Relaxed structures: YPd4Ga8

One point defect at a time was put into YPd4Ga8: Ga vacancy (14-fold site); Pd vacancy. The perfect cell has 26 atoms. Its lattice was held, and the atoms relaxed.

YPd4Ga8 (C2/m), relaxed in r2SCAN:
{"group": "C2/m", "cell": {"a": 10.34, "b": 8.739, "c": 5.528, "beta": 122.32}, "sites": [["Ga", "4g", 0, 0.3497, 0], ["Ga", "4h", 0, 0.218, 0.5], ["Ga", "4i", 0.1506, 0.5, 0.6509], ["Ga", "4i", 0.2177, 0, 0.7169], ["Pd", "4e", 0.25, 0.25, 0], ["Pd", "4f", 0.25, 0.25, 0.5], ["Y", "2a", 0, 0, 0]]}

YPd4Ga8 (C2/m), relaxed in PBEsol:
{"group": "C2/m", "cell": {"a": 10.293, "b": 8.716, "c": 5.474, "beta": 122.13}, "sites": [["Ga", "4g", 0, 0.3493, 0], ["Ga", "4h", 0, 0.2166, 0.5], ["Ga", "4i", 0.151, 0.5, 0.6513], ["Ga", "4i", 0.2165, 0, 0.7157], ["Pd", "4e", 0.25, 0.25, 0], ["Pd", "4f", 0.25, 0.25, 0.5], ["Y", "2a", 0, 0, 0]]}

A neutral Ga vacancy (14-fold site) in YPd4Ga8 (C2/m), 26-atom cell, relaxed in r2SCAN:
25
Lattice="-4.3693 -4.3693 -2.764 4.3693 -4.3693 -2.764 -4.3693 -4.3693 8.2921" pbc="T T T"
Y -4.099 -4.369 -2.764
Ga 1.466 -4.369 -2.764
Ga -1.786 -8.717 -2.705
Ga -0.09 -6.519 -2.735
Pd -2.201 -6.618 -1.308
Pd 2.082 -2.232 -1.339
Ga -0.04 -5.654 -0.06
Ga -3.072 -8.739 0
Ga -2.501 -4.31 -0.03
Ga -0.026 -3.084 -0.035
Ga -4.377 -6.315 0.051
Pd -2.201 -10.859 1.308
Pd 2.071 -6.647 1.288
Pd -2.06 -2.069 1.313
Pd -2.298 -6.461 1.476
Ga -1.786 -8.76 2.705
Ga -0.008 -6.793 2.713
Ga -4.396 -10.024 2.799
Ga -4.409 -7.454 2.824
Y -4.369 -4.369 2.764
Ga -1.335 -4.369 2.764
Pd -2.288 -10.876 4.103
Pd -2.06 -6.67 4.215
Ga -4.459 -6.589 5.499
Ga -2.501 -4.429 5.558

A neutral Ga vacancy (14-fold site) in YPd4Ga8 (C2/m), 26-atom cell, relaxed in PBEsol:
25
Lattice="-4.3581 -4.3581 -2.737 4.3581 -4.3581 -2.737 -4.3581 -4.3581 8.2111" pbc="T T T"
Ga -1.742 -8.694 -2.698
Ga -0.101 -6.456 -2.716
Y -4.106 -4.358 -2.737
Ga 1.495 -4.358 -2.737
Pd -2.203 -6.599 -1.313
Pd 2.089 -2.229 -1.34
Ga -2.512 -4.305 -0.053
Ga -3.053 -8.716 0
Ga -4.367 -6.29 0.036
Ga -0.037 -5.642 -0.031
Ga -0.025 -3.074 -0.01
Pd -2.203 -10.833 1.313
Pd 2.093 -6.603 1.303
Pd -2.113 -2.113 1.323
Pd -2.266 -6.471 1.434
Ga -4.383 -10.001 2.747
Ga -1.742 -8.739 2.698
Ga -0.008 -6.785 2.702
Y -4.353 -4.358 2.737
Ga -1.337 -4.358 2.737
Ga -4.395 -7.432 2.768
Pd -2.269 -10.845 4.077
Pd -2.113 -6.603 4.151
Ga -4.459 -6.618 5.453
Ga -2.512 -4.411 5.527

A neutral Pd vacancy in YPd4Ga8 (C2/m), 26-atom cell, relaxed in r2SCAN:
25
Lattice="-4.3693 -4.3693 -2.764 4.3693 -4.3693 -2.764 -4.3693 -4.3693 8.2921" pbc="T T T"
Ga 0.105 -6.78 -2.91
Ga -1.936 -8.74 -2.754
Ga -1.343 -4.348 -2.722
Pd -2.065 -6.568 -1.376
Pd 2.185 -2.185 -1.382
Ga -2.441 -4.304 -0.127
Ga -3.037 -8.752 0.036
Ga -4.342 -6.293 -0.023
Ga 0.036 -5.705 -0.017
Ga 0.002 -3.042 -0.044
Y 0 0 0
Pd -2.108 -2.167 1.276
Pd -2.185 -6.554 1.382
Pd -2.261 -10.941 1.488
Ga -1.332 -4.355 2.728
Ga -4.371 -10.066 2.808
Ga -4.405 -7.402 2.781
Ga -0.028 -6.815 2.787
Y -4.369 -4.369 2.764
Ga -1.928 -8.804 2.891
Pd -2.304 -6.54 4.14
Pd -2.185 -2.185 4.146
Ga -3.026 -8.76 5.486
Ga -2.433 -4.368 5.518
Ga -4.474 -6.328 5.674

A neutral Pd vacancy in YPd4Ga8 (C2/m), 26-atom cell, relaxed in PBEsol:
25
Lattice="-4.3581 -4.3581 -2.737 4.3581 -4.3581 -2.737 -4.3581 -4.3581 8.2111" pbc="T T T"
Ga 0.104 -6.772 -2.883
Ga -1.905 -8.714 -2.724
Ga -1.343 -4.337 -2.706
Pd -2.071 -6.542 -1.364
Pd 2.179 -2.179 -1.369
Ga -2.438 -4.291 -0.121
Ga -3.024 -8.73 0.037
Ga -4.331 -6.259 -0.02
Ga 0.039 -5.694 -0.02
Ga 0.007 -3.03 -0.026
Y 0 0 0
Pd -2.109 -2.158 1.266
Pd -2.179 -6.537 1.369
Pd -2.249 -10.916 1.471
Y -4.358 -4.358 2.737
Ga -1.334 -4.345 2.7
Ga -4.366 -10.044 2.763
Ga -4.397 -7.38 2.757
Ga -0.027 -6.815 2.757
Ga -1.92 -8.783 2.858
Pd -2.287 -6.532 4.101
Pd -2.179 -2.179 4.106
Ga -3.015 -8.737 5.443
Ga -2.453 -4.36 5.461
Ga -4.462 -6.302 5.62
